Crystal record: InCrFCl2 (P4/mmm)

This crystal was built from InCrFBr2 (P4/mmm) by replacing Br by Cl.

The geometry is from r2SCAN (VASP, 520 eV cutoff) under symmetry constraints. Values from PBEsol (GPAW) and the machine-learned potential CHGNet 0.3.0 follow a separate relaxation.

Computing times, on virtual CPUs of a shared Intel Xeon server
Method | k-points | One run
r2SCAN (VASP) | 7×7×10 | not given
r2SCAN (GPAW) | 7×7×10 | 2.3 min on 8 CPUs
PBEsol (GPAW) | 7×7×10 | 3.4 min on 2 CPUs
HSE06 (VASP) | 4×4×6 | not given
CHGNet 0.3.0 | n/a | under 1 s on 1 CPU
PBEsol+DMFT (w2dynamics) | 10×8×8 | not given
One run is the wall time to compute the 5-atom cell from scratch, at fixed geometry with those k-points, plus any analysis of its bands, orbitals and charges, which differs between methods. DMFT's k-points and times are for primitive cells, which can have fewer atoms, and one run covers its bands and all the iterations of its loop.

A machine-learned potential finds that this structure, once disturbed, distorts and gains at least 6 meV per atom. r2SCAN often misses the gap of magnetic compounds like this one. The density of states is a broadened average over interpolated bands, and can be 20% or more from the value at the Fermi level itself. Bulk InCrFCl2 (InCrFCl2) was computed with parallel spins. At its relaxed geometry under PBEsol, the lower of two antiparallel starts ends about 100 meV per magnetic atom higher, and no other order was tried.

The crystal is tetragonal (P4/mmm). Its primitive cell in fractional coordinates:
a, b, c = 5.148, 5.148, 3.958 Å; α, β, γ = 90°, 90°, 90°
F 0.5 0.5 0
Cr 0.5 0.5 0.5
Cl 0 0.5 0.5
Cl 0.5 0 0.5
In 0 0 0

Property | r2SCAN | PBEsol | CHGNet 0.3.0
Formation energy (eV/atom) | −1.601 | −1.247 | n/a
Spin moment per atom (μB) | 0.80 | 0.80 | n/a
Volume per atom (Å³) | 20.98 | 19.94 | 22.97
Bulk modulus (GPa) | n/a | 53 | 33
Density of states within 0.4 eV of E_F (states/eV per atom) | 0.15 | 0.17 | n/a
Shear modulus (GPa) | n/a | 23 | 9
Debye temperature from elasticity (K) | n/a | 284 | 183

It has no band gap in r2SCAN, and the states at the Fermi level are mainly Cr d. Dynamical mean-field theory (PBEsol+DMFT in w2dynamics; U = 5.7 eV and J = 0.7 eV on Cr d; a static U of 4 eV on Cl p and 12 eV on F p) describes the paramagnet at 600 K. Such results depend on U and J, and a gap is typically 0.6 eV off. The paramagnet is an insulator, whose states are 63% Cr d just below the gap and 81% just above. It has a gap of about 1.7 eV and unscreened d moments of up to 3.9 μB.

At 0 K, CHGNet 0.3.0 finds it unstable, with imaginary vibration at the zone centre (down to 106i cm⁻¹).